Relaxed structures: ZnGa2O4

In ZnGa2O4, one Zn atom in 4 was replaced by Al, Mn or In. All runs used one cell of 28 atoms, in which the atoms and the lattice relaxed.

Al substituting for Zn in ZnGa2O4 (I41/amd), 1 in 4, relaxed in PBEsol (VASP):
{"group": "P-4m2", "cell": {"a": 5.914, "c": 8.379}, "sites": [["Al", "1a", 0, 0, 0], ["Ga", "4j", 0, 0.2487, 0.375], ["Ga", "4k", 0.2519, 0.5, 0.1227], ["O", "4j", 0, 0.2269, 0.6137], ["O", "4j", 0, 0.2559, 0.1243], ["O", "4k", 0.2241, 0.5, 0.3568], ["O", "4k", 0.2718, 0.5, 0.8871], ["Zn", "1c", 0.5, 0.5, 0.5], ["Zn", "2g", 0, 0.5, 0.7486]]}

Mn substituting for Zn in ZnGa2O4 (I41/amd), 1 in 4, spin-polarized, relaxed in PBEsol (VASP):
{"group": "P-4m2", "cell": {"a": 5.922, "c": 8.375}, "sites": [["Ga", "4j", 0, 0.251, 0.3764], ["Ga", "4k", 0.2508, 0.5, 0.1265], ["Mn", "1a", 0, 0, 0], ["O", "4j", 0, 0.2268, 0.6139], ["O", "4j", 0, 0.2762, 0.1393], ["O", "4k", 0.2278, 0.5, 0.3649], ["O", "4k", 0.2727, 0.5, 0.8869], ["Zn", "1c", 0.5, 0.5, 0.5], ["Zn", "2g", 0, 0.5, 0.7501]]}

In substituting for Zn in ZnGa2O4 (I41/amd), 1 in 4, relaxed in PBEsol (VASP):
{"group": "P-4m2", "cell": {"a": 5.979, "c": 8.455}, "sites": [["Ga", "4j", 0, 0.2529, 0.3805], ["Ga", "4k", 0.2557, 0.5, 0.1294], ["In", "1a", 0, 0, 0], ["O", "4j", 0, 0.2251, 0.6145], ["O", "4j", 0, 0.2828, 0.1438], ["O", "4k", 0.2273, 0.5, 0.366], ["O", "4k", 0.272, 0.5, 0.8878], ["Zn", "1c", 0.5, 0.5, 0.5], ["Zn", "2g", 0, 0.5, 0.7485]]}
